Crystal record: DyCo2Ni (R-3m)

The starting structure is that of TmNi3 (R-3m), with Tm replaced by Dy, and the Ni on one of its sites replaced by Co.

VASP relaxed the atoms and the lattice in PBE, with PBE PAW potentials (Co, Ni_pv, Dy_3), a 520 eV cutoff, Gaussian smearing of 0.1 eV and 6×6×6 k-points along the computed cell's own vectors. The spins are collinear and spin–orbit coupling is left out, so no moment has an orbital part. An atom's moment is the part within a sphere round it, so the atoms' moments needn't add up to the cell's. In a test, such moments on V to Ni lay typically 0.2 to 0.4 μB from measured ordered moments. In a test, a search of spin orders like the one below ended with antiparallel spins for three in four known antiferromagnets, and with parallel ones for seven in eight ferromagnets.

Computing times, on virtual CPUs of a shared server
Method | k-points | Work | Runs | Total CPU time
PBE (VASP) | 6×6×6 | 1 cell of 24 atoms, relaxed | 9 | 23 h
A total includes any relaxation, mostly from another method's geometry, and further runs for band edges, spin states, other properties or references, whose cells and meshes can differ.

The 4f electrons of Dy are frozen in the core, as in Dy³⁺, so no computed moment includes theirs. By Hund's rules the free ion has 10 μB, from spin and orbit together, and a crystal's field can lower that. The PBE formation energy is against the pure elements, each relaxed by the same method, and has no fitted corrections. In a test on known compounds, such values lay typically 0.05 eV per atom from measured enthalpies, and over 0.18 in one case of ten. It doesn't show whether the crystal is stable against other compounds.

Net spin moment of the 24-atom cell, without the 4f electrons of Dy: PBE gives 0.00 μB
Formation energy: PBE gives −0.257 eV/atom
Volume: PBE gives 14.34 Å³ per atom

In PBE the state given has antiparallel spins that cancel, and no gap or one of under 0.1 eV. Its spins started with sizes of 2.5 μB on Co. The cell was doubled to hold this order. The crystal was first relaxed from a start with parallel spins, and two other patterns of signs were then tried at that geometry. The lower lay 4 meV per atom of Co below the first state, so it was relaxed in its turn and is the one given. The first had parallel spins, with a net moment of 14.48 μB for this cell. So small a difference leaves the true order open. The relaxation kept the symmetry of the atoms and their starting spins. Any distortions of under 0.02 Å were then averaged out.

The crystal is trigonal (R-3m). Its 24-atom cell in fractional coordinates:
a, b, c = 4.899, 4.899, 16.796 Å; α, β, γ = 81.61°, 81.61°, 60°
Co 0.0409 0.5403 0.8785
Co 0.5403 0.5403 0.8785
Co 0.5403 0.0409 0.8785
Co 0.4591 0.9597 0.6215
Co 0.9597 0.9597 0.6215
Co 0.9597 0.4591 0.6215
Co 0.5409 0.0403 0.3785
Co 0.0403 0.0403 0.3785
Co 0.0403 0.5409 0.3785
Co 0.9591 0.4597 0.1215
Co 0.4597 0.4597 0.1215
Co 0.4597 0.9591 0.1215
Ni 0.6666 0.6666 0.0003
Ni 0.8334 0.8334 0.4997
Ni 0.75 0.75 0.75
Ni 0.1666 0.1666 0.5003
Ni 0.3334 0.3334 0.9997
Ni 0.25 0.25 0.25
Dy 0.0694 0.0694 0.7917
Dy 0.4306 0.4306 0.7083
Dy 0 0 0
Dy 0.5694 0.5694 0.2917
Dy 0.9306 0.9306 0.2083
Dy 0.5 0.5 0.5

Spin moments in μB, without the 4f electrons of Dy, in the same order of atoms:
PBE: 1.24 1.24 1.24 −1.24 −1.24 −1.24 −1.24 −1.24 −1.24 1.24 1.24 1.24 0.32 −0.32 0.00 −0.32 0.32 0.00 −0.18 0.18 −0.25 0.18 −0.18 0.25